Relaxed structures: WRu3

A uniaxial stress strained WRu3 along [001]. Positive strain is tensile. Indices refer to the conventional cell of the ordered crystal (Imm2). On the hexagonal axes of the simpler crystal in which W and Ru aren't told apart, [001] is of the type <10-10>. The atoms and the rest of the lattice relaxed, so that the only stress is the imposed one.

WRu3 (Imm2), -1.5% uniaxial strain along [001], relaxed in r2SCAN (VASP):
{"group": "Imm2", "cell": {"a": 2.761, "b": 8.711, "c": 4.67}, "sites": [["Ru", "2b", 0, 0.5, 0.0066], ["Ru", "4d", 0, 0.2489, 0.6703], ["W", "2a", 0, 0, 0.0024]]}

WRu3 (Imm2), -1.5% uniaxial strain along [001], relaxed in PBEsol (VASP):
{"group": "Imm2", "cell": {"a": 2.746, "b": 8.666, "c": 4.645}, "sites": [["Ru", "2b", 0, 0.5, 0.0063], ["Ru", "4d", 0, 0.2488, 0.6701], ["W", "2a", 0, 0, 0.0029]]}

WRu3 (Imm2), -3% uniaxial strain along [001], relaxed in r2SCAN (VASP):
{"group": "Imm2", "cell": {"a": 2.779, "b": 8.735, "c": 4.599}, "sites": [["Ru", "2b", 0, 0.5, 0.9923], ["Ru", "4d", 0, 0.2488, 0.3315], ["W", "2a", 0, 0, 0.9953]]}

WRu3 (Imm2), -3% uniaxial strain along [001], relaxed in PBEsol (VASP):
{"group": "Imm2", "cell": {"a": 2.762, "b": 8.69, "c": 4.574}, "sites": [["Ru", "2b", 0, 0.5, 0.0075], ["Ru", "4d", 0, 0.2487, 0.6685], ["W", "2a", 0, 0, 0.005]]}

WRu3 (Imm2), -4.5% uniaxial strain along [001], relaxed in r2SCAN (VASP):
{"group": "Imm2", "cell": {"a": 2.8, "b": 8.757, "c": 4.528}, "sites": [["Ru", "2b", 0, 0.5, 0.0089], ["Ru", "4d", 0, 0.2486, 0.6668], ["W", "2a", 0, 0, 0.0069]]}

WRu3 (Imm2), -4.5% uniaxial strain along [001], relaxed in PBEsol (VASP):
{"group": "Imm2", "cell": {"a": 2.782, "b": 8.713, "c": 4.503}, "sites": [["Ru", "2b", 0, 0.5, 0.0086], ["Ru", "4d", 0, 0.2485, 0.6669], ["W", "2a", 0, 0, 0.0071]]}

WRu3 (Imm2), -4.5% uniaxial strain along [001], other dimensions held, relaxed in r2SCAN (VASP):
{"group": "Imm2", "cell": {"a": 2.747, "b": 8.685, "c": 4.528}, "sites": [["Ru", "2b", 0, 0.5, 0.9921], ["Ru", "4d", 0, 0.2485, 0.3321], ["W", "2a", 0, 0, 0.9943]]}

WRu3 (Imm2), -4.5% uniaxial strain along [001], other dimensions held, relaxed in PBEsol (VASP):
{"group": "Imm2", "cell": {"a": 2.731, "b": 8.64, "c": 4.503}, "sites": [["Ru", "2b", 0, 0.5, 0.0077], ["Ru", "4d", 0, 0.2484, 0.6679], ["W", "2a", 0, 0, 0.006]]}
